Crystal record: YMnRh2 (P4/mmm)

This crystal was derived from ScMnRh2 (P4/mmm) by replacing Sc by Y.

The geometry is from PBEsol (VASP, 500 eV cutoff) under symmetry constraints. Single-point runs followed with r2SCAN+SOC (VASP). Values from the machine-learned potential PET-OMat-S follow a separate relaxation.

Computing times, on virtual CPUs of a shared AMD EPYC server
Method | k-points | One run
PBEsol (VASP) | 9×9×12 | not given
r2SCAN+SOC (VASP) | 9×9×12 | not given
MVS (VASP) | 9×9×12 | not given
SCAN (GPAW) | 9×9×12 | 6.1 min on 8 CPUs
PET-OMat-S | n/a | under 1 s on 1 CPU
PBEsol+DMFT (w2dynamics) | 16×12×12 | not given
One run is the wall time to compute the 4-atom cell from scratch, at fixed geometry with those k-points, plus any analysis of its bands, orbitals and charges, which differs between methods. DMFT's k-points and times are for primitive cells, which can have fewer atoms, and one run covers its bands and all the iterations of its loop.

The formation energy's elemental references include antiferromagnetic fcc Mn. The anisotropy is the energy with the spins across an axis, as a mean over such directions, less that with them along it. Here that axis is the crystal's main axis of symmetry. It is the spin-orbit part alone, with no dipolar or shape energy, for a perfectly ordered crystal at 0 K, from the magnetic force theorem on a finer k-mesh than the one listed (in the first method, 15×15×20). In tests on 17 metals, PBEsol gave the measured sign for 16, but came within a factor of two for only 10. Bulk YMnRh2 was computed with parallel spins. At its relaxed geometry under PBEsol, the lower of two antiparallel starts ends within 15 meV per magnetic atom, so the true order is left open.

{"space_group": "P4/mmm (No. 123)", "abc_angstrom": [4.432, 4.432, 3.316], "angles": [90, 90, 90], "sites": [["Y", "1a", 0, 0, 0], ["Mn", "1c", 0.5, 0.5, 0], ["Rh", "2e", 0, 0.5, 0.5]]}

Formation energy (eV/atom): PBEsol gives −0.385, PET-OMat-S gives −0.481
Spin moment per atom (μB): PBEsol gives 1.15, r2SCAN+SOC gives 1.20
Volume per atom (Å³): PBEsol gives 16.28, PET-OMat-S gives 17.04
Magnetocrystalline anisotropy (positive for an easy axis), in meV/atom: PBEsol gives −0.062

It has no band gap in PBEsol, and the states at the Fermi level are mainly Rh d and Mn d. Dynamical mean-field theory (PBEsol+DMFT in w2dynamics; U = 6 eV and J = 0.76 eV on Mn d; U = 4.5 eV and J = 0.67 eV on Rh d) describes the paramagnet at 600 K. Such results depend on U and J. The paramagnet is a bad metal, in which d electrons of Mn scatter too strongly to form quasiparticles, so it has no mass enhancement. It has unscreened d moments of up to 4.0 μB.

At 0 K, PBEsol finds no imaginary vibration at the zone centre.